Relaxed structures: HgIn2Se2Te2

In HgIn2Se2Te2, one In atom in 10 (site 1 of 2) was replaced by Al or Pb. All runs used one cell of 35 atoms, in which the atoms and the lattice relaxed.

HgIn2Se2Te2 (C2), relaxed in r2SCAN (our DFT code):
{"group": "C2", "cell": {"a": 8.628, "b": 11.998, "c": 6.187, "beta": 133.89}, "sites": [["Hg", "2a", 0, 0.9983, 0], ["In", "2a", 0, 0.5049, 0], ["In", "2b", 0, 0.7404, 0.5], ["Se", "4c", 0.2477, 0.1337, 0.9858], ["Te", "4c", 0.2168, 0.3597, 0.4913]]}

HgIn2Se2Te2 (C2), relaxed in PBEsol (our DFT code):
{"group": "C2", "cell": {"a": 8.494, "b": 11.833, "c": 6.086, "beta": 133.94}, "sites": [["Hg", "2a", 0, 0.9999, 0], ["In", "2a", 0, 0.5038, 0], ["In", "2b", 0, 0.7411, 0.5], ["Se", "4c", 0.2396, 0.1364, 0.9718], ["Te", "4c", 0.2107, 0.3565, 0.4948]]}

HgIn2Se2Te2 (C2), relaxed in r2SCAN+rVV10 (our DFT code):
{"group": "C2", "cell": {"a": 8.564, "b": 11.869, "c": 6.13, "beta": 134.08}, "sites": [["Hg", "2a", 0, 0.9991, 0], ["In", "2a", 0, 0.5048, 0], ["In", "2b", 0, 0.7407, 0.5], ["Se", "4c", 0.2429, 0.1352, 0.977], ["Te", "4c", 0.2136, 0.3577, 0.492]]}

HgIn2Se2Te2 (C2), relaxed in HSE12s (our DFT code):
{"group": "C2", "cell": {"a": 8.597, "b": 12.022, "c": 6.172, "beta": 133.73}, "sites": [["Hg", "2a", 0, 0.9988, 0], ["In", "2a", 0, 0.5043, 0], ["In", "2b", 0, 0.7403, 0.5], ["Se", "4c", 0.2494, 0.6326, 0.0088], ["Te", "4c", 0.2188, 0.361, 0.4918]]}

Al substituting for In (site 1 of 2) in HgIn2Se2Te2 (C2), 1 in 10, relaxed in r2SCAN (our DFT code):
{"group": "C2", "cell": {"a": 19.395, "b": 11.966, "c": 13.605, "beta": 133.74}, "sites": [["Al", "2b", 0, 0.1094, 0.5], ["Hg", "2b", 0, 0.598, 0.5], ["Hg", "4c", 0.1023, 0.0979, 0.3025], ["Hg", "4c", 0.2015, 0.5964, 0.0993], ["In", "2a", 0, 0.8409, 0], ["In", "4c", 0.0984, 0.6037, 0.2976], ["In", "4c", 0.1009, 0.3377, 0.7979], ["In", "4c", 0.1957, 0.8427, 0.5951], ["In", "4c", 0.2003, 0.1063, 0.1013], ["Se", "4c", 0.0432, 0.7335, 0.3876], ["Se", "4c", 0.0489, 0.2248, 0.4117], ["Se", "4c", 0.1491, 0.2366, 0.1966], ["Se", "4c", 0.1531, 0.7323, 0.2067], ["Se", "4c", 0.2443, 0.7352, 0.9889], ["Te", "4c", 0.0434, 0.4559, 0.909], ["Te", "4c", 0.0582, 0.9616, 0.8915], ["Te", "4c", 0.1334, 0.9701, 0.6941], ["Te", "4c", 0.1593, 0.4593, 0.6908], ["Te", "4c", 0.2399, 0.4581, 0.5073]]}

Al substituting for In (site 1 of 2) in HgIn2Se2Te2 (C2), 1 in 10, relaxed in PBEsol (our DFT code):
{"group": "C2", "cell": {"a": 19.088, "b": 11.811, "c": 13.394, "beta": 133.8}, "sites": [["Al", "2b", 0, 0.1082, 0.5], ["Hg", "2b", 0, 0.5993, 0.5], ["Hg", "4c", 0.1018, 0.0997, 0.3026], ["Hg", "4c", 0.201, 0.5989, 0.0993], ["In", "2a", 0, 0.842, 0], ["In", "4c", 0.0984, 0.6024, 0.2977], ["In", "4c", 0.1014, 0.3386, 0.7991], ["In", "4c", 0.1957, 0.843, 0.5949], ["In", "4c", 0.2003, 0.1049, 0.1014], ["Se", "4c", 0.0388, 0.7358, 0.3823], ["Se", "4c", 0.053, 0.2278, 0.4161], ["Se", "4c", 0.1447, 0.2388, 0.1918], ["Se", "4c", 0.1575, 0.7352, 0.2122], ["Se", "4c", 0.2397, 0.7374, 0.9832], ["Te", "4c", 0.043, 0.453, 0.914], ["Te", "4c", 0.0589, 0.958, 0.887], ["Te", "4c", 0.1333, 0.967, 0.6989], ["Te", "4c", 0.1597, 0.4558, 0.6864], ["Te", "4c", 0.2397, 0.4551, 0.5121]]}

Al substituting for In (site 1 of 2) in HgIn2Se2Te2 (C2), 1 in 10, relaxed in r2SCAN+rVV10 (our DFT code):
{"group": "C2", "cell": {"a": 19.221, "b": 11.841, "c": 13.506, "beta": 133.93}, "sites": [["Al", "2b", 0, 0.1091, 0.5], ["Hg", "2b", 0, 0.5987, 0.5], ["Hg", "4c", 0.1025, 0.0989, 0.3029], ["Hg", "4c", 0.2012, 0.5976, 0.0986], ["In", "2a", 0, 0.8414, 0], ["In", "4c", 0.0986, 0.6034, 0.2977], ["In", "4c", 0.1009, 0.338, 0.7983], ["In", "4c", 0.1955, 0.8429, 0.595], ["In", "4c", 0.2003, 0.1062, 0.1013], ["Se", "4c", 0.0406, 0.7347, 0.3842], ["Se", "4c", 0.0515, 0.2262, 0.4148], ["Se", "4c", 0.1466, 0.2379, 0.1936], ["Se", "4c", 0.1557, 0.7337, 0.21], ["Se", "4c", 0.2415, 0.737, 0.985], ["Te", "4c", 0.0429, 0.454, 0.9108], ["Te", "4c", 0.0586, 0.9597, 0.8897], ["Te", "4c", 0.1332, 0.9683, 0.6962], ["Te", "4c", 0.1597, 0.4572, 0.6893], ["Te", "4c", 0.2394, 0.4558, 0.509]]}

Al substituting for In (site 1 of 2) in HgIn2Se2Te2 (C2), 1 in 10, relaxed in HSE12s (our DFT code):
{"group": "C2", "cell": {"a": 19.351, "b": 11.992, "c": 13.553, "beta": 133.59}, "sites": [["Al", "2b", 0, 0.1086, 0.5], ["Hg", "2b", 0, 0.5985, 0.5], ["Hg", "4c", 0.1019, 0.0988, 0.3028], ["Hg", "4c", 0.2016, 0.5968, 0.0999], ["In", "2a", 0, 0.8408, 0], ["In", "4c", 0.0984, 0.6031, 0.2978], ["In", "4c", 0.1011, 0.3378, 0.798], ["In", "4c", 0.1958, 0.8425, 0.5952], ["In", "4c", 0.2001, 0.1056, 0.1012], ["Se", "4c", 0.0449, 0.7324, 0.3897], ["Se", "4c", 0.0474, 0.2242, 0.4098], ["Se", "4c", 0.1505, 0.2353, 0.1985], ["Se", "4c", 0.1516, 0.7312, 0.2049], ["Se", "4c", 0.246, 0.7336, 0.9912], ["Te", "4c", 0.0438, 0.4573, 0.9084], ["Te", "4c", 0.0577, 0.9626, 0.8919], ["Te", "4c", 0.1339, 0.9709, 0.6938], ["Te", "4c", 0.1588, 0.4605, 0.6912], ["Te", "4c", 0.2407, 0.4597, 0.5072]]}

Al substituting for In (site 1 of 2) in HgIn2Se2Te2 (C2), 1 in 10, relaxed in HSE06 (VASP):
{"group": "C2", "cell": {"a": 19.366, "b": 11.985, "c": 13.557, "beta": 133.64}, "sites": [["Al", "2b", 0, 0.1089, 0.5], ["Hg", "2b", 0, 0.5982, 0.5], ["Hg", "4c", 0.102, 0.0984, 0.3027], ["Hg", "4c", 0.2016, 0.5966, 0.0998], ["In", "2a", 0, 0.841, 0], ["In", "4c", 0.0984, 0.6031, 0.2977], ["In", "4c", 0.1011, 0.3379, 0.7979], ["In", "4c", 0.1958, 0.8427, 0.5951], ["In", "4c", 0.2002, 0.1058, 0.1012], ["Se", "4c", 0.0442, 0.7329, 0.3887], ["Se", "4c", 0.048, 0.2246, 0.4107], ["Se", "4c", 0.1499, 0.236, 0.1977], ["Se", "4c", 0.1522, 0.7317, 0.2058], ["Se", "4c", 0.2453, 0.7343, 0.9902], ["Te", "4c", 0.0437, 0.4567, 0.9089], ["Te", "4c", 0.058, 0.9621, 0.8915], ["Te", "4c", 0.1336, 0.9704, 0.6941], ["Te", "4c", 0.1591, 0.46, 0.6907], ["Te", "4c", 0.2404, 0.459, 0.5076]]}

Pb substituting for In (site 1 of 2) in HgIn2Se2Te2 (C2), 1 in 10, spin-polarized, relaxed in r2SCAN (our DFT code):
{"group": "C2", "cell": {"a": 19.561, "b": 12.028, "c": 13.753, "beta": 133.83}, "sites": [["Hg", "2b", 0, 0.5985, 0.5], ["Hg", "4c", 0.0987, 0.0971, 0.2961], ["Hg", "4c", 0.2008, 0.6011, 0.1027], ["In", "2a", 0, 0.8393, 0], ["In", "4c", 0.099, 0.3441, 0.8034], ["In", "4c", 0.1013, 0.6063, 0.3018], ["In", "4c", 0.1998, 0.1031, 0.0986], ["In", "4c", 0.2038, 0.8381, 0.6049], ["Pb", "2b", 0, 0.1062, 0.5], ["Se", "4c", 0.0498, 0.7334, 0.3971], ["Se", "4c", 0.057, 0.2414, 0.3999], ["Se", "4c", 0.1445, 0.2307, 0.1877], ["Se", "4c", 0.1539, 0.7352, 0.2091], ["Se", "4c", 0.2486, 0.7329, 0.9947], ["Te", "4c", 0.041, 0.4648, 0.9092], ["Te", "4c", 0.0585, 0.9571, 0.8923], ["Te", "4c", 0.1487, 0.9496, 0.72], ["Te", "4c", 0.1572, 0.4593, 0.6935], ["Te", "4c", 0.2425, 0.4599, 0.5073]]}

Pb substituting for In (site 1 of 2) in HgIn2Se2Te2 (C2), 1 in 10, spin-polarized, relaxed in PBEsol (our DFT code):
{"group": "C2", "cell": {"a": 19.243, "b": 11.856, "c": 13.515, "beta": 133.91}, "sites": [["Hg", "2b", 0, 0.6009, 0.5], ["Hg", "4c", 0.0996, 0.0985, 0.2979], ["Hg", "4c", 0.2011, 0.6025, 0.1016], ["In", "2a", 0, 0.8398, 0], ["In", "4c", 0.0987, 0.345, 0.8018], ["In", "4c", 0.1011, 0.6054, 0.3015], ["In", "4c", 0.1992, 0.1025, 0.0986], ["In", "4c", 0.204, 0.839, 0.6055], ["Pb", "2b", 0, 0.103, 0.5], ["Se", "4c", 0.0455, 0.7367, 0.3918], ["Se", "4c", 0.0616, 0.2436, 0.4075], ["Se", "4c", 0.1393, 0.2337, 0.1823], ["Se", "4c", 0.1586, 0.7375, 0.214], ["Se", "4c", 0.2444, 0.7365, 0.989], ["Te", "4c", 0.0407, 0.461, 0.9137], ["Te", "4c", 0.0585, 0.9543, 0.8872], ["Te", "4c", 0.1482, 0.9456, 0.7257], ["Te", "4c", 0.1579, 0.4567, 0.6884], ["Te", "4c", 0.2413, 0.4559, 0.5116]]}

Pb substituting for In (site 1 of 2) in HgIn2Se2Te2 (C2), 1 in 10, spin-polarized, relaxed in r2SCAN+rVV10 (our DFT code):
{"group": "C2", "cell": {"a": 19.379, "b": 11.903, "c": 13.648, "beta": 134.08}, "sites": [["Hg", "2b", 0, 0.5996, 0.5], ["Hg", "4c", 0.0987, 0.0981, 0.2959], ["Hg", "4c", 0.2017, 0.6018, 0.1038], ["In", "2a", 0, 0.8393, 0], ["In", "4c", 0.099, 0.3446, 0.8032], ["In", "4c", 0.101, 0.6061, 0.3015], ["In", "4c", 0.1997, 0.103, 0.0987], ["In", "4c", 0.2038, 0.8386, 0.6047], ["Pb", "2b", 0, 0.1066, 0.5], ["Se", "4c", 0.047, 0.7349, 0.3933], ["Se", "4c", 0.06, 0.2431, 0.4037], ["Se", "4c", 0.1416, 0.2325, 0.184], ["Se", "4c", 0.1569, 0.7365, 0.2129], ["Se", "4c", 0.2459, 0.7341, 0.9914], ["Te", "4c", 0.041, 0.4628, 0.9115], ["Te", "4c", 0.0589, 0.9549, 0.8906], ["Te", "4c", 0.1474, 0.9473, 0.7208], ["Te", "4c", 0.1577, 0.4571, 0.6914], ["Te", "4c", 0.2419, 0.458, 0.5092]]}

Pb substituting for In (site 1 of 2) in HgIn2Se2Te2 (C2), 1 in 10, spin-polarized, relaxed in HSE12s (our DFT code):
{"group": "C2", "cell": {"a": 19.515, "b": 12.053, "c": 13.704, "beta": 133.64}, "sites": [["Hg", "2b", 0, 0.599, 0.5], ["Hg", "4c", 0.0987, 0.0972, 0.2959], ["Hg", "4c", 0.2003, 0.6013, 0.1018], ["In", "2a", 0, 0.8395, 0], ["In", "4c", 0.0991, 0.3436, 0.8034], ["In", "4c", 0.1013, 0.6057, 0.3018], ["In", "4c", 0.2, 0.103, 0.0987], ["In", "4c", 0.2038, 0.8382, 0.6047], ["Pb", "2b", 0, 0.1049, 0.5], ["Se", "4c", 0.0515, 0.7323, 0.3991], ["Se", "4c", 0.055, 0.2397, 0.3979], ["Se", "4c", 0.1463, 0.2296, 0.1902], ["Se", "4c", 0.152, 0.7339, 0.2066], ["Se", "4c", 0.2499, 0.2319, 0.0032], ["Te", "4c", 0.0414, 0.4658, 0.9084], ["Te", "4c", 0.0583, 0.9587, 0.8932], ["Te", "4c", 0.1495, 0.9513, 0.7196], ["Te", "4c", 0.1567, 0.461, 0.6942], ["Te", "4c", 0.2429, 0.4614, 0.5069]]}

Pb substituting for In (site 1 of 2) in HgIn2Se2Te2 (C2), 1 in 10, spin-polarized, relaxed in HSE06 (VASP):
{"group": "C2", "cell": {"a": 19.508, "b": 12.04, "c": 13.697, "beta": 133.69}, "sites": [["Hg", "2b", 0, 0.5987, 0.5], ["Hg", "4c", 0.0988, 0.097, 0.2963], ["Hg", "4c", 0.2003, 0.6012, 0.1017], ["In", "2a", 0, 0.8396, 0], ["In", "4c", 0.0991, 0.3439, 0.8032], ["In", "4c", 0.1013, 0.6058, 0.3018], ["In", "4c", 0.1999, 0.1031, 0.0987], ["In", "4c", 0.2039, 0.8383, 0.6049], ["Pb", "2b", 0, 0.1046, 0.5], ["Se", "4c", 0.0507, 0.7331, 0.3981], ["Se", "4c", 0.0558, 0.2403, 0.3993], ["Se", "4c", 0.1453, 0.2302, 0.189], ["Se", "4c", 0.1529, 0.7346, 0.2078], ["Se", "4c", 0.2492, 0.7328, 0.9955], ["Te", "4c", 0.0411, 0.4652, 0.9089], ["Te", "4c", 0.0584, 0.958, 0.8925], ["Te", "4c", 0.1492, 0.9505, 0.7204], ["Te", "4c", 0.157, 0.4603, 0.6936], ["Te", "4c", 0.2426, 0.4606, 0.5073]]}
